Relaxed structures from a DFT study of H on S's site in MoS2 (R3m)

They can include metastable forms and reference structures, such as a clean host or a free molecule. Learned potentials proposed many of the starting structures, and made any amorphous part.

A periodic cell (HMo32S63, charge -2, atomic moments summing to 0.9 μB), relaxed in r2SCAN+rVV10:
96
Lattice="-12.7017 0 0 -6.3508 -11 0 -6.3508 -3.6667 12.3898" pbc="T T T"
Mo -14.289 -8.25 0.002
Mo -11.113 -8.25 0.002
Mo -17.464 -8.25 0.004
Mo -7.938 -8.25 0.004
Mo -15.877 -5.499 0.005
Mo -12.701 -5.499 0.002
Mo -9.525 -5.499 0.005
Mo -6.351 -5.5 0.008
Mo -14.288 -2.75 0.003
Mo -11.114 -2.75 0.003
Mo -7.938 -2.75 0.008
Mo -4.763 -2.749 0.008
Mo -9.525 0 0.003
Mo -6.35 -0.001 0.006
Mo -3.175 0 0.004
S -15.877 -9.167 1.556
S -12.701 -9.166 1.556
S -9.525 -9.167 1.556
S -6.35 -9.173 1.556
S -14.289 -6.417 1.556
S -11.114 -6.417 1.556
S -7.938 -6.419 1.559
S -4.763 -6.419 1.559
S -12.701 -3.666 1.555
S -9.529 -3.665 1.56
S -6.351 -3.666 1.563
S -3.173 -3.665 1.559
S -11.118 -0.914 1.555
S -7.94 -0.915 1.56
S -4.76 -0.915 1.561
S -1.582 -0.914 1.555
S -12.702 -11.002 4.632
S -17.511 -8.293 4.647
S -14.302 -8.257 4.632
S -11.102 -8.257 4.632
S -7.892 -8.293 4.646
S -15.883 -5.494 4.633
S -12.702 -5.489 4.633
S -9.521 -5.493 4.632
S -6.351 -5.498 4.642
S -7.951 -2.737 4.641
S -4.753 -2.739 4.641
S -15.957 -10.988 4.664
S -9.446 -10.991 4.664
S -14.25 -2.693 4.659
S -11.158 -2.691 4.659
H -19.056 -11.073 5.353
Mo -15.892 -12.833 6.203
Mo -12.702 -12.829 6.189
Mo -14.3 -10.086 6.188
Mo -11.103 -10.086 6.187
Mo -15.89 -7.336 6.184
Mo -12.702 -7.333 6.178
Mo -9.514 -7.336 6.184
Mo -6.351 -7.322 6.208
Mo -14.288 -4.573 6.188
Mo -11.116 -4.572 6.187
Mo -7.937 -4.574 6.189
Mo -4.765 -4.575 6.19
Mo -15.864 -1.835 6.204
Mo -19.056 -12.826 6.282
Mo -20.603 -10.063 6.265
Mo -17.502 -10.063 6.267
S -12.701 -10.993 7.739
S -14.292 -8.25 7.731
S -11.111 -8.25 7.73
S -15.875 -5.501 7.736
S -12.701 -5.503 7.735
S -9.529 -5.5 7.735
S -7.939 -2.744 7.746
S -4.765 -2.744 7.747
S -19.053 -10.993 7.837
S -15.873 -11.001 7.766
S -9.531 -11.001 7.766
S -17.461 -8.222 7.776
S -7.943 -8.222 7.775
S -6.352 -5.481 7.752
S -14.307 -2.765 7.775
S -11.098 -2.764 7.774
S -22.228 -12.833 10.84
S -19.052 -12.836 10.841
S -15.876 -12.833 10.84
S -12.701 -12.83 10.837
S -20.643 -10.082 10.84
S -17.462 -10.082 10.84
S -14.288 -10.082 10.842
S -11.115 -10.081 10.843
S -19.052 -7.333 10.839
S -15.874 -7.333 10.842
S -12.701 -7.333 10.844
S -9.529 -7.333 10.843
S -17.461 -4.585 10.836
S -14.287 -4.586 10.842
S -11.115 -4.585 10.842
S -7.942 -4.585 10.836
Mo -6.35 -3.668 12.384

A periodic cell (HMo32S63, atomic moments summing to 0.9 μB), relaxed in r2SCAN+rVV10:
96
Lattice="-12.7017 0 0 -6.3508 -11 0 -6.3508 -3.6667 12.3898" pbc="T T T"
Mo -17.465 -8.253 0.001
Mo -14.289 -8.254 0.002
Mo -11.113 -8.254 0.003
Mo -7.937 -8.253 0.001
Mo -15.877 -5.503 0.004
Mo -12.701 -5.503 0.001
Mo -9.525 -5.503 0.004
Mo -6.35 -5.503 0.005
Mo -14.289 -2.754 0
Mo -11.113 -2.754 0
Mo -7.937 -2.754 0.006
Mo -4.763 -2.754 0.006
Mo -9.525 -0.003 0
Mo -6.35 -0.004 0.005
Mo -3.175 -0.004 0.001
S -15.878 -9.171 1.555
S -12.701 -9.17 1.557
S -9.524 -9.171 1.556
S -6.35 -9.178 1.552
S -14.289 -6.42 1.557
S -11.114 -6.42 1.557
S -7.938 -6.422 1.558
S -4.763 -6.422 1.558
S -12.701 -3.668 1.554
S -9.529 -3.668 1.559
S -6.35 -3.67 1.562
S -3.172 -3.669 1.558
S -11.119 -0.917 1.552
S -7.941 -0.919 1.559
S -4.76 -0.919 1.559
S -1.581 -0.917 1.552
S -12.703 -11.005 4.625
S -17.504 -8.286 4.635
S -14.298 -8.255 4.618
S -11.106 -8.256 4.615
S -7.895 -8.293 4.636
S -15.881 -5.498 4.63
S -12.703 -5.492 4.626
S -9.524 -5.498 4.628
S -6.351 -5.514 4.645
S -7.954 -2.742 4.641
S -4.75 -2.743 4.643
S -15.955 -10.989 4.659
S -9.451 -10.999 4.652
S -14.258 -2.706 4.655
S -11.158 -2.702 4.661
H -19.045 -11.007 5.285
Mo -22.207 -12.827 6.202
Mo -15.899 -12.825 6.199
Mo -20.574 -10.085 6.218
Mo -17.524 -10.062 6.234
Mo -14.301 -10.083 6.174
Mo -11.1 -10.085 6.17
Mo -19.051 -7.355 6.205
Mo -15.887 -7.344 6.175
Mo -12.701 -7.338 6.168
Mo -9.515 -7.347 6.17
Mo -14.289 -4.581 6.185
Mo -11.117 -4.581 6.184
Mo -7.941 -4.585 6.187
Mo -4.762 -4.585 6.189
Mo -6.352 -1.832 6.184
Mo -19.067 -12.837 6.276
S -15.887 -10.987 7.748
S -12.7 -10.991 7.726
S -9.511 -10.983 7.745
S -14.289 -8.253 7.724
S -11.111 -8.254 7.721
S -15.876 -5.511 7.734
S -12.701 -5.51 7.731
S -9.528 -5.513 7.731
S -6.353 -5.5 7.745
S -7.942 -2.747 7.739
S -4.764 -2.747 7.742
S -19.051 -11.006 7.817
S -17.451 -8.256 7.768
S -7.951 -8.268 7.757
S -14.302 -2.772 7.779
S -11.104 -2.768 7.772
S -22.227 -12.835 10.837
S -19.052 -12.839 10.839
S -15.877 -12.836 10.837
S -12.701 -12.833 10.832
S -20.641 -10.086 10.839
S -17.462 -10.086 10.839
S -14.288 -10.085 10.839
S -11.114 -10.085 10.838
S -19.052 -7.338 10.836
S -15.873 -7.337 10.839
S -12.701 -7.337 10.84
S -9.529 -7.337 10.839
S -17.46 -4.588 10.832
S -14.287 -4.589 10.839
S -11.115 -4.589 10.839
S -7.942 -4.588 10.832
Mo -6.35 -3.671 12.38

A periodic cell (HMo16S31, charge +1), relaxed in HSE06:
48
Lattice="6.3508 -3.6667 -6.1949 0 7.3333 -6.1949 6.3508 3.6667 6.1949" pbc="T T T"
S 4.793 0.968 -7.732
S 7.911 0.969 -7.732
S 3.23 3.664 -7.735
S 9.474 3.664 -7.735
S 4.794 6.364 -7.739
S 7.91 6.364 -7.739
H 6.351 3.651 -7.201
Mo 3.206 1.852 -6.193
Mo 6.352 1.867 -6.178
Mo 9.499 1.851 -6.193
Mo 4.794 4.566 -6.179
Mo 7.909 4.564 -6.18
Mo 6.353 7.297 -6.199
S 6.352 -1.845 -4.7
S 4.791 0.906 -4.663
S 7.913 0.906 -4.663
S 3.188 3.693 -4.658
S 9.515 3.693 -4.658
S 1.582 6.421 -4.701
S 4.744 6.398 -4.668
S 7.96 6.397 -4.668
S 11.123 6.421 -4.7
S 6.351 3.667 -4.623
S 3.181 1.839 -1.564
S 9.522 1.839 -1.563
S 6.352 7.326 -1.56
S 6.352 1.818 -1.538
S 4.747 4.596 -1.537
S 7.956 4.596 -1.537
Mo 3.18 -0.013 -0.04
Mo 9.525 -0.013 -0.039
Mo 4.759 2.747 -0.016
Mo 7.946 2.747 -0.016
Mo 1.581 2.754 -0.037
Mo 11.124 2.754 -0.036
Mo 6.352 5.506 -0.014
Mo 4.755 8.251 -0.03
Mo 7.95 8.251 -0.03
S 3.164 1.823 1.503
S 6.352 1.825 1.515
S 9.541 1.824 1.504
S 4.756 4.586 1.521
S 7.948 4.586 1.521
S 6.352 7.345 1.509
S 4.758 2.742 4.615
S 7.945 2.743 4.615
S 6.352 5.506 4.614
Mo 6.352 3.665 6.144

A periodic cell (HMo16S31, net moment 1 μB), relaxed in HSE06:
48
Lattice="6.3508 -3.6667 -6.1949 0 7.3333 -6.1949 6.3508 3.6667 6.1949" pbc="T T T"
S 7.903 6.38 -7.751
S 4.789 0.961 -7.735
S 7.895 0.968 -7.723
S 3.242 3.665 -7.738
S 9.457 3.679 -7.727
S 4.809 6.369 -7.748
H 6.376 3.667 -7.148
Mo 3.193 1.844 -6.202
Mo 9.513 1.843 -6.205
Mo 4.827 4.57 -6.19
Mo 7.89 4.606 -6.163
Mo 6.354 7.307 -6.201
Mo 6.329 1.836 -6.136
S 6.352 -1.847 -4.698
S 7.95 0.9 -4.658
S 3.192 3.687 -4.675
S 9.521 3.678 -4.67
S 1.587 6.417 -4.706
S 4.749 6.393 -4.672
S 7.958 6.415 -4.655
S 11.122 6.419 -4.701
S 4.75 0.893 -4.646
S 6.356 3.664 -4.603
S 3.178 1.837 -1.566
S 9.522 1.837 -1.563
S 4.751 4.592 -1.55
S 6.349 7.329 -1.565
S 6.352 1.817 -1.544
S 7.95 4.591 -1.547
Mo 3.188 -0.017 -0.045
Mo 9.519 -0.011 -0.037
Mo 4.761 2.748 -0.025
Mo 7.942 2.747 -0.021
Mo 1.585 2.752 -0.03
Mo 11.116 2.753 -0.029
Mo 6.352 5.503 -0.025
Mo 4.753 8.253 -0.031
Mo 7.954 8.251 -0.038
S 3.172 1.818 1.498
S 6.349 1.831 1.513
S 9.532 1.823 1.505
S 4.761 4.583 1.512
S 7.939 4.585 1.514
S 6.355 7.344 1.499
S 4.754 2.743 4.618
S 7.947 2.742 4.612
S 6.349 5.511 4.622
Mo 6.353 3.664 6.145

A periodic cell (HMo16S31, charge -1, net moment 2 μB), relaxed in HSE06:
48
Lattice="6.3508 -3.6667 -6.1949 0 7.3333 -6.1949 6.3508 3.6667 6.1949" pbc="T T T"
S 4.799 0.973 -7.737
S 7.903 0.974 -7.737
S 3.242 3.666 -7.733
S 9.463 3.668 -7.733
S 4.797 6.356 -7.738
S 7.907 6.358 -7.738
H 6.329 3.673 -7.07
Mo 3.186 1.835 -6.208
Mo 9.517 1.836 -6.208
Mo 6.352 1.848 -6.148
Mo 4.779 4.574 -6.144
Mo 7.926 4.575 -6.144
S 6.353 -1.839 -4.708
S 4.756 0.898 -4.663
S 7.948 0.899 -4.662
S 3.164 3.661 -4.659
S 9.541 3.662 -4.659
S 1.588 6.419 -4.705
S 4.759 6.433 -4.664
S 7.947 6.434 -4.665
S 11.119 6.419 -4.703
S 6.353 3.665 -4.6
S 3.182 1.835 -1.574
S 6.351 1.818 -1.562
S 9.522 1.835 -1.573
S 4.752 4.594 -1.558
S 7.95 4.593 -1.558
S 6.352 7.33 -1.564
Mo 3.188 -0.007 -0.038
Mo 6.353 -0.01 -0.019
Mo 9.52 -0.007 -0.038
Mo 4.767 2.749 -0.036
Mo 7.938 2.75 -0.035
Mo 1.59 2.758 -0.04
Mo 11.116 2.757 -0.04
Mo 6.353 5.498 -0.03
Mo 4.755 8.244 -0.029
Mo 7.951 8.243 -0.03
S 3.175 1.831 1.494
S 6.352 1.837 1.503
S 9.531 1.832 1.494
S 4.765 4.579 1.506
S 7.938 4.577 1.507
S 6.353 7.336 1.501
S 4.754 2.738 4.622
S 7.952 2.738 4.622
S 6.354 5.509 4.618
Mo 6.353 3.663 6.145

A periodic cell (HMo16S31, charge -2, net moment 1 μB), relaxed in HSE06:
48
Lattice="6.3508 -3.6667 -6.1949 0 7.3333 -6.1949 6.3508 3.6667 6.1949" pbc="T T T"
S 4.819 6.381 -7.753
S 7.889 6.383 -7.753
S 4.809 0.962 -7.739
S 7.886 0.966 -7.734
S 3.262 3.671 -7.724
S 9.441 3.679 -7.721
H 6.364 3.58 -7.068
Mo 6.342 1.814 -6.111
Mo 4.817 4.615 -6.149
Mo 7.891 4.626 -6.141
S 6.353 -1.851 -4.704
S 4.733 0.881 -4.657
S 7.967 0.886 -4.661
S 3.18 3.652 -4.677
S 9.525 3.654 -4.676
S 1.594 6.413 -4.706
S 11.114 6.415 -4.704
S 4.766 6.453 -4.659
S 7.942 6.458 -4.655
S 6.352 3.665 -4.585
S 3.183 1.835 -1.576
S 6.352 1.835 -1.568
S 9.519 1.835 -1.575
S 4.752 4.595 -1.563
S 7.946 4.593 -1.562
S 6.351 7.331 -1.565
S 4.748 10.068 -1.57
S 7.956 10.067 -1.572
Mo 3.193 -0.007 -0.04
Mo 6.356 0.027 -0.015
Mo 9.514 -0.005 -0.038
Mo 1.59 2.749 -0.036
Mo 11.114 2.748 -0.035
Mo 4.767 2.755 -0.038
Mo 7.936 2.755 -0.037
Mo 3.16 5.486 -0.022
Mo 6.351 5.498 -0.035
Mo 9.542 5.48 -0.021
Mo 4.75 8.243 -0.029
Mo 7.957 8.241 -0.031
S 3.179 1.828 1.491
S 9.526 1.829 1.493
S 6.351 1.861 1.512
S 4.764 4.582 1.501
S 7.936 4.581 1.503
S 6.353 7.337 1.496
S 6.351 5.502 4.624
Mo 6.354 3.655 6.148

A periodic cell (HMo16S31, charge -3), relaxed in HSE06:
48
Lattice="6.3508 -3.6667 -6.1949 0 7.3333 -6.1949 6.3508 3.6667 6.1949" pbc="T T T"
S 4.796 0.991 -7.752
S 7.902 0.976 -7.754
S 3.244 3.674 -7.737
S 9.463 3.67 -7.746
S 4.791 6.346 -7.74
S 7.894 6.35 -7.746
H 6.598 3.564 -7.055
Mo 6.356 1.835 -6.143
Mo 4.73 4.597 -6.104
Mo 7.946 4.576 -6.135
S 6.346 -1.829 -4.725
S 4.729 0.9 -4.684
S 7.973 0.902 -4.681
S 3.131 3.64 -4.671
S 9.555 3.636 -4.679
S 1.582 6.425 -4.712
S 11.106 6.422 -4.713
S 4.758 6.468 -4.674
S 7.929 6.456 -4.684
S 6.34 3.669 -4.602
S 3.181 1.839 -1.594
S 6.345 1.824 -1.586
S 9.512 1.838 -1.595
S 4.76 4.591 -1.579
S 7.937 4.594 -1.579
S 6.349 7.329 -1.575
Mo 9.51 0 -0.051
Mo 1.589 2.763 -0.055
Mo 4.767 2.755 -0.056
Mo 7.927 2.755 -0.059
Mo 11.105 2.765 -0.057
Mo 3.18 0.008 -0.045
Mo 6.344 0.017 -0.04
Mo 3.188 5.49 -0.033
Mo 6.349 5.492 -0.045
Mo 9.509 5.494 -0.033
Mo 4.75 8.245 -0.04
Mo 7.94 8.245 -0.036
S 3.172 1.843 1.478
S 9.52 1.838 1.472
S 6.348 1.85 1.487
S 4.772 4.571 1.492
S 7.925 4.57 1.491
S 6.343 7.337 1.489
S 4.744 2.74 4.616
S 7.946 2.742 4.621
S 6.345 5.513 4.611
Mo 6.344 3.665 6.141

A periodic cell (HMo16S31, charge +1), relaxed in DD-RSH-CAM:
48
Lattice="6.3508 -3.6667 -6.1949 0 7.3333 -6.1949 6.3508 3.6667 6.1949" pbc="T T T"
S 4.793 0.969 -7.732
S 7.91 0.97 -7.731
S 3.23 3.665 -7.735
S 9.473 3.665 -7.734
S 4.794 6.363 -7.739
S 7.909 6.362 -7.738
H 6.35 3.649 -7.192
Mo 3.207 1.852 -6.193
Mo 6.353 1.868 -6.177
Mo 9.498 1.852 -6.193
Mo 4.795 4.565 -6.179
Mo 7.907 4.564 -6.18
Mo 6.353 7.296 -6.199
S 6.352 -1.845 -4.701
S 4.791 0.906 -4.664
S 7.913 0.906 -4.664
S 3.189 3.693 -4.659
S 9.514 3.694 -4.659
S 1.582 6.421 -4.702
S 4.744 6.398 -4.669
S 7.96 6.396 -4.669
S 11.123 6.421 -4.701
S 6.351 3.667 -4.622
S 3.181 1.839 -1.564
S 9.522 1.839 -1.563
S 6.352 7.326 -1.559
S 6.352 1.817 -1.537
S 4.747 4.597 -1.536
S 7.956 4.596 -1.536
Mo 3.18 -0.013 -0.041
Mo 9.525 -0.013 -0.04
Mo 4.759 2.747 -0.016
Mo 7.946 2.747 -0.016
Mo 1.581 2.753 -0.037
Mo 11.124 2.753 -0.037
Mo 6.352 5.506 -0.014
Mo 4.755 8.251 -0.03
Mo 7.95 8.251 -0.031
S 3.164 1.823 1.503
S 6.352 1.824 1.514
S 9.541 1.823 1.503
S 4.756 4.586 1.521
S 7.948 4.587 1.52
S 6.353 7.346 1.508
S 4.758 2.742 4.615
S 7.945 2.743 4.614
S 6.352 5.506 4.613
Mo 6.352 3.665 6.143

A periodic cell (HMo16S31, net moment 1 μB), relaxed in DD-RSH-CAM:
48
Lattice="6.3508 -3.6667 -6.1949 0 7.3333 -6.1949 6.3508 3.6667 6.1949" pbc="T T T"
S 7.903 6.379 -7.751
S 4.789 0.962 -7.735
S 7.894 0.97 -7.722
S 3.242 3.666 -7.738
S 9.457 3.679 -7.726
S 4.808 6.368 -7.748
H 6.376 3.667 -7.14
Mo 3.193 1.845 -6.202
Mo 9.514 1.843 -6.205
Mo 4.827 4.569 -6.19
Mo 7.89 4.606 -6.162
Mo 6.354 7.306 -6.201
Mo 6.329 1.836 -6.135
S 6.352 -1.847 -4.699
S 7.95 0.9 -4.658
S 3.192 3.688 -4.675
S 9.522 3.678 -4.669
S 1.587 6.417 -4.708
S 4.748 6.393 -4.674
S 7.958 6.415 -4.656
S 11.122 6.42 -4.702
S 4.749 0.893 -4.646
S 6.356 3.664 -4.603
S 3.178 1.837 -1.566
S 9.522 1.837 -1.563
S 4.751 4.592 -1.55
S 6.349 7.329 -1.565
S 6.352 1.816 -1.544
S 7.95 4.591 -1.547
Mo 3.188 -0.017 -0.046
Mo 9.518 -0.011 -0.037
Mo 4.761 2.748 -0.025
Mo 7.942 2.747 -0.021
Mo 1.585 2.752 -0.031
Mo 11.116 2.753 -0.029
Mo 6.352 5.502 -0.025
Mo 4.754 8.253 -0.031
Mo 7.954 8.251 -0.039
S 3.172 1.818 1.497
S 6.349 1.831 1.511
S 9.532 1.823 1.504
S 4.762 4.583 1.512
S 7.939 4.584 1.513
S 6.355 7.344 1.498
S 4.754 2.743 4.618
S 7.946 2.742 4.612
S 6.349 5.512 4.622
Mo 6.353 3.665 6.144

A periodic cell (HMo16S31, charge -1, net moment 2 μB), relaxed in DD-RSH-CAM:
48
Lattice="6.3508 -3.6667 -6.1949 0 7.3333 -6.1949 6.3508 3.6667 6.1949" pbc="T T T"
S 4.799 0.973 -7.736
S 7.903 0.974 -7.737
S 3.242 3.666 -7.733
S 9.463 3.668 -7.732
S 4.797 6.356 -7.738
S 7.907 6.358 -7.737
H 6.329 3.673 -7.07
Mo 3.186 1.835 -6.208
Mo 9.517 1.836 -6.208
Mo 6.352 1.848 -6.148
Mo 4.779 4.574 -6.144
Mo 7.927 4.575 -6.144
S 6.353 -1.839 -4.709
S 4.756 0.898 -4.664
S 7.948 0.899 -4.662
S 3.164 3.661 -4.659
S 9.541 3.662 -4.659
S 1.588 6.419 -4.705
S 4.759 6.433 -4.664
S 7.947 6.434 -4.665
S 11.119 6.419 -4.703
S 6.353 3.665 -4.601
S 3.181 1.835 -1.573
S 6.351 1.818 -1.562
S 9.522 1.835 -1.573
S 4.752 4.594 -1.558
S 7.95 4.593 -1.558
S 6.352 7.33 -1.563
Mo 3.188 -0.007 -0.038
Mo 6.353 -0.01 -0.019
Mo 9.52 -0.007 -0.038
Mo 4.767 2.749 -0.036
Mo 7.938 2.75 -0.035
Mo 1.59 2.758 -0.04
Mo 11.116 2.757 -0.04
Mo 6.353 5.498 -0.03
Mo 4.755 8.244 -0.029
Mo 7.951 8.243 -0.03
S 3.175 1.831 1.493
S 6.352 1.837 1.502
S 9.531 1.832 1.493
S 4.765 4.579 1.506
S 7.938 4.577 1.507
S 6.353 7.336 1.5
S 4.754 2.738 4.622
S 7.952 2.738 4.622
S 6.353 5.509 4.618
Mo 6.353 3.663 6.145

A periodic cell (HMo16S31, charge -2, net moment 1 μB), relaxed in DD-RSH-CAM:
48
Lattice="6.3508 -3.6667 -6.1949 0 7.3333 -6.1949 6.3508 3.6667 6.1949" pbc="T T T"
S 4.819 6.38 -7.753
S 7.888 6.382 -7.753
S 4.81 0.964 -7.738
S 7.885 0.967 -7.734
S 3.262 3.672 -7.724
S 9.441 3.679 -7.721
H 6.362 3.579 -7.063
Mo 6.343 1.813 -6.109
Mo 4.816 4.615 -6.148
Mo 7.892 4.624 -6.14
S 6.353 -1.85 -4.705
S 4.733 0.882 -4.658
S 7.967 0.886 -4.661
S 3.179 3.652 -4.676
S 9.526 3.653 -4.676
S 1.594 6.413 -4.707
S 11.114 6.414 -4.705
S 4.766 6.454 -4.659
S 7.941 6.458 -4.655
S 6.352 3.665 -4.586
S 3.184 1.835 -1.576
S 6.352 1.835 -1.569
S 9.518 1.835 -1.575
S 4.753 4.595 -1.562
S 7.946 4.593 -1.562
S 6.351 7.33 -1.565
S 4.748 10.068 -1.57
S 7.956 10.067 -1.572
Mo 3.193 -0.007 -0.041
Mo 6.355 0.028 -0.016
Mo 9.514 -0.005 -0.038
Mo 1.59 2.75 -0.036
Mo 11.114 2.749 -0.036
Mo 4.768 2.755 -0.039
Mo 7.936 2.755 -0.037
Mo 3.161 5.486 -0.023
Mo 6.351 5.498 -0.035
Mo 9.542 5.48 -0.022
Mo 4.749 8.243 -0.029
Mo 7.957 8.241 -0.031
S 3.179 1.829 1.49
S 9.526 1.829 1.492
S 6.351 1.861 1.512
S 4.764 4.581 1.5
S 7.936 4.58 1.502
S 6.353 7.337 1.496
S 6.351 5.502 4.624
Mo 6.354 3.655 6.148

A periodic cell (HMo16S31, charge -3), relaxed in DD-RSH-CAM:
48
Lattice="6.3508 -3.6667 -6.1949 0 7.3333 -6.1949 6.3508 3.6667 6.1949" pbc="T T T"
S 4.797 0.993 -7.752
S 7.901 0.978 -7.753
S 3.245 3.673 -7.737
S 9.462 3.669 -7.746
S 4.791 6.345 -7.739
S 7.893 6.348 -7.745
H 6.598 3.566 -7.054
Mo 6.357 1.835 -6.142
Mo 4.728 4.597 -6.103
Mo 7.947 4.575 -6.134
S 6.346 -1.829 -4.727
S 4.73 0.9 -4.683
S 7.973 0.902 -4.681
S 3.131 3.639 -4.671
S 9.555 3.636 -4.679
S 1.583 6.425 -4.713
S 11.105 6.421 -4.714
S 4.758 6.468 -4.674
S 7.929 6.456 -4.684
S 6.34 3.669 -4.603
S 3.182 1.84 -1.594
S 6.345 1.823 -1.586
S 9.511 1.838 -1.595
S 4.759 4.592 -1.579
S 7.938 4.594 -1.578
S 6.349 7.329 -1.574
Mo 9.509 -0.001 -0.052
Mo 1.59 2.764 -0.056
Mo 4.768 2.756 -0.056
Mo 7.926 2.756 -0.059
Mo 11.105 2.766 -0.058
Mo 3.181 0.008 -0.045
Mo 6.344 0.017 -0.041
Mo 3.188 5.49 -0.033
Mo 6.349 5.491 -0.045
Mo 9.51 5.494 -0.032
Mo 4.75 8.244 -0.04
Mo 7.941 8.245 -0.036
S 3.172 1.843 1.476
S 9.52 1.839 1.47
S 6.348 1.85 1.487
S 4.772 4.571 1.491
S 7.925 4.57 1.491
S 6.343 7.338 1.488
S 4.744 2.74 4.617
S 7.946 2.741 4.622
S 6.345 5.513 4.612
Mo 6.344 3.664 6.141
